BaPbZrNbO6 (F-43m)

This crystal was derived from BaSrZrNbO6 (F-43m) by replacing Sr by Pb.

Method
GPAW relaxed the cell in PBEsol, with GPAW's PBE PAW data sets, plane waves to 800 eV, Gaussian smearing of 0.1 eV. A copy was also relaxed with the machine-learned potential SevenNet-l3i5.

Computing times, on virtual CPUs of a shared server
Method | k-points | One run
PBEsol (GPAW) | 7×7×7 | 2.5 min on 2 CPUs
r2SCAN (VASP) | 7×7×7 | not given
SevenNet-l3i5 | n/a | 1 s on 1 CPU
One run is the wall time to compute the 10-atom cell from scratch, at fixed geometry with those k-points, plus any analysis of its bands, orbitals and charges, which differs between methods.

The density of states is a broadened average over interpolated bands, and can be 20% or more from the value at the Fermi level itself.

Properties
Method | Formation energy (eV/atom) | Volume per atom (Å³) | Density of states at E_F (states/eV per atom)
PBEsol | −2.713 | 13.83 | 0.31
SevenNet-l3i5 | −2.565 | 14.66 | n/a

It has no band gap in PBEsol, and the states at the Fermi level are mainly Nb d and Zr d.

Stability
At 0 K, SevenNet-l3i5 finds it unstable, with imaginary vibration at the zone centre (down to 49i cm⁻¹).

Structure
data_BaPbZrNbO6
_symmetry_space_group_name_H-M 'F-43m'
_symmetry_Int_Tables_number 216
_cell_length_a 8.209
_cell_length_b 8.209
_cell_length_c 8.209
_cell_angle_alpha 90
_cell_angle_beta 90
_cell_angle_gamma 90
loop_
_atom_site_label
_atom_site_fract_x
_atom_site_fract_y
_atom_site_fract_z
O1 0 0 0.2449
Pb1 0.25 0.25 0.75
Zr1 0 0 0.5
Nb1 0 0 0
Ba1 0.25 0.25 0.25